Crystal record: PrNiSi2 (Amm2)

This crystal was built from PrNiC2 (Amm2) by replacing C by Si.

Our DFT code relaxed the cell in PBEsol, with our DFT code's soft PAW datasets, plane waves to 420 eV, Gaussian smearing of 0.1 eV. That geometry also served for the hybrid HSE06 (our DFT code). A copy was also relaxed with the machine-learned potential MACE-MPA-0.

Computing times, on virtual CPUs of a shared AMD EPYC server
Method | k-points | One run
PBEsol (our DFT code) | 9×10×10 | 2.2 min on 2 CPUs
r2SCAN (VASP) | 9×10×10 | not given
HSE06 (our DFT code) | 7×8×8 | 8.5 min on 6 CPUs
MACE-MPA-0 | n/a | under 1 s on 1 CPU
PBEsol+DMFT (w2dynamics) | 10×10×10 | not given
One run is the wall time to compute the 4-atom cell from scratch, at fixed geometry with those k-points, plus any analysis of its bands, orbitals and charges, which differs between methods. DMFT's k-points and times are for primitive cells, which can have fewer atoms, and one run covers its bands and all the iterations of its loop.

A machine-learned potential finds that this structure, once disturbed, distorts and gains at least 65 meV per atom. PBEsol: Without U the 4f levels lie too near the Fermi level. HSE06: An open 4f shell can settle in one of several states, which need not be the lowest. HSE06 tends to make a metal's bands too wide and its moments too large, so a GGA is often nearer to measurement. The density of states is a broadened average over interpolated bands, and can be 20% or more from the value at the Fermi level itself. Bulk PrNiSi2 was computed with parallel spins. At its relaxed geometry under PBEsol, the lower of two antiparallel starts ends within 15 meV per magnetic atom, so the true order is left open. A review of the runs doubts the density of states from r2SCAN (VASP), as the run may have ended in a false, metastable or unconverged electronic or spin state.

data_PrNiSi2
_symmetry_space_group_name_H-M 'Amm2'
_symmetry_Int_Tables_number 38
_cell_length_a 4.114
_cell_length_b 5.824
_cell_length_c 6.456
_cell_angle_alpha 90
_cell_angle_beta 90
_cell_angle_gamma 90
loop_
_atom_site_label
_atom_site_fract_x
_atom_site_fract_y
_atom_site_fract_z
Si1 0.5 0.1956 0.301
Ni1 0.5 0 0.6042
Pr1 0 0 0.0091

Property | PBEsol | HSE06 | MACE-MPA-0
Formation energy (eV/atom) | −0.434 | n/a | −0.459
Spin moment per atom (μB) | 0.55 | 0.53 | n/a
Volume per atom (Å³) | 19.33 | n/a | 20.62
Density of states at E_F (states/eV per atom) | 2.12 | 0.40 | n/a

It has no band gap in PBEsol, and the states at the Fermi level are mainly Pr f. It has none in HSE06 either. Dynamical mean-field theory (PBEsol+DMFT in w2dynamics; U = 8.5 eV and J = 0.93 eV on Ni d; no 4f states) describes the paramagnet at 600 K. Such results depend on U and J. The paramagnet is a Fermi liquid. It has a mass enhancement of 1.1 and no large unscreened d moment.

At 0 K, MACE-MPA-0 finds it unstable against strain.